Relaxed structures: PtSe2

In PtSe2, one Se atom in 18 was replaced by P, S or Cl. All runs used one cell of 27 atoms, in which the atoms and the lattice relaxed.

S substituting for Se in PtSe2 (P-3m1), 1 in 18, relaxed in PBE+D3(BJ) (VASP):
{"group": "R3m", "cell": {"a": 11.275, "c": 14.492}, "sites": [["Pt", "9b", 0.1094, 0.2187, 0.5552], ["Pt", "9b", 0.1109, 0.5554, 0.557], ["Pt", "9b", 0.1111, 0.5556, 0.8889], ["S", "3a", 0, 0, 0.634], ["Se", "3a", 0, 0, 0.3114], ["Se", "3a", 0, 0, 0.9789], ["Se", "9b", 0.2215, 0.4429, 0.4691], ["Se", "9b", 0.2216, 0.4432, 0.1319], ["Se", "9b", 0.222, 0.4441, 0.8005], ["Se", "18c", 0.0019, 0.3347, 0.3113]]}

Cl substituting for Se in PtSe2 (P-3m1), 1 in 18, relaxed in PBE+D3(BJ) (VASP):
{"group": "R3m", "cell": {"a": 11.298, "c": 14.592}, "sites": [["Cl", "3a", 0, 0, 0.648], ["Pt", "9b", 0.108, 0.554, 0.2212], ["Pt", "9b", 0.1109, 0.2219, 0.8884], ["Pt", "9b", 0.111, 0.2219, 0.2223], ["Se", "3a", 0, 0, 0.3111], ["Se", "3a", 0, 0, 0.9777], ["Se", "9b", 0.2214, 0.1107, 0.1339], ["Se", "9b", 0.2214, 0.4429, 0.4682], ["Se", "9b", 0.2222, 0.1111, 0.4672], ["Se", "18c", 0.0001, 0.3331, 0.6433]]}
